Crystal record: Ba4In3GaBi4 (P3m1)

Ba4In3GaBi4 was modelled from BaGaBi (P3m1) by replacing 75% of the Ga by In in an ordered pattern.

Method
r2SCAN: meta-GGA DFT (VASP), gave the structure
HSE06: hybrid DFT (VASP), at the r2SCAN geometry
PBEsol: plane-wave DFT (VASP), relaxed for itself

Computing times, on virtual CPUs of a shared Intel Xeon server
Method | k-points | One run
r2SCAN (VASP) | 5×3×3 | not given
r2SCAN (GPAW) | 5×3×3 | 16 min on 8 CPUs
PBEsol (VASP) | 5×3×3 | not given
HSE06 (VASP) | 3×2×2 | not given
One run is the wall time to compute the 12-atom cell from scratch, at fixed geometry with those k-points, plus any analysis of its bands, orbitals and charges, which differs between methods.

Spin-orbit coupling is left out of the properties listed below, though the crystal holds Bi.

Properties
Band gap (eV): r2SCAN gives 0.47, HSE06 gives 0.56, PBEsol gives 0.36
Formation energy (eV/atom): r2SCAN gives −0.756, PBEsol gives −0.625
Volume per atom (Å³): r2SCAN gives 36.98, PBEsol gives 35.20
Harmonic-mean electron mass (m_e): r2SCAN gives 0.451, PBEsol gives 0.827
Harmonic-mean hole mass (m_e): r2SCAN gives 0.26, PBEsol gives 0.37

In r2SCAN the gap is indirect.

Stability
At 0 K, the machine-learned potential PET-MAD-S 1.6 finds no imaginary vibration in a supercell of 24 atoms. Its r2SCAN energy of mixing from BaGaBi and BaInBi in the P3m1 structure is +4 meV/atom.

Structure
The crystal is trigonal (P3m1). Its primitive cell in fractional coordinates:
a, b, c = 5.425, 9.719, 9.719 Å; α, β, γ = 120°, 90°, 90°
In 0.3559 0.1676 0.3324
In 0.3559 0.1676 0.8352
In 0.3559 0.6648 0.3324
Ga 0.3536 0.6667 0.8333
Ba 0.9909 0.9918 0.9959
Ba 0.9693 0 0.5
Ba 0.9909 0.5041 0.9959
Ba 0.9909 0.5041 0.5082
Bi 0.5924 0.3333 0.1667
Bi 0.5672 0.3439 0.672
Bi 0.5672 0.828 0.1561
Bi 0.5672 0.828 0.672